Relaxed structures: Sr3Ru2O7

In Sr3Ru2O7, every Sr atom was replaced by Ca, Ba or Pb. Each began in the structure of Sr3Ru2O7, and the atoms and the lattice relaxed within its symmetry.

Ca3Ru2O7 (I4/mmm), spin-polarized, unstable to distortion according to a learned potential, relaxed in PBEsol (VASP):
{"group": "I4/mmm", "cell": {"a": 3.862, "c": 19.438}, "sites": [["Ca", "2b", 0, 0, 0.5], ["Ca", "4e", 0, 0, 0.315], ["O", "2a", 0, 0, 0], ["O", "4e", 0, 0, 0.2017], ["O", "8g", 0, 0.5, 0.099], ["Ru", "4e", 0, 0, 0.1007]]}

Ba3Ru2O7 (I4/mmm), spin-polarized, relaxed in PBEsol (VASP):
{"group": "I4/mmm", "cell": {"a": 4.001, "c": 21.202}, "sites": [["Ba", "2b", 0, 0, 0.5], ["Ba", "4e", 0, 0, 0.3163], ["O", "2a", 0, 0, 0], ["O", "4e", 0, 0, 0.1891], ["O", "8g", 0, 0.5, 0.095], ["Ru", "4e", 0, 0, 0.0949]]}

Ca3Ru2O7 (I4/mmm), held on the lattice of Sr3Ru2O7, spin-polarized, relaxed in PBEsol (VASP):
{"group": "I4/mmm", "cell": {"a": 3.902, "c": 20.304}, "sites": [["Ca", "2b", 0, 0, 0.5], ["Ca", "4e", 0, 0, 0.3132], ["O", "2a", 0, 0, 0], ["O", "4e", 0, 0, 0.1997], ["O", "8g", 0, 0.5, 0.1002], ["Ru", "4e", 0, 0, 0.1004]]}
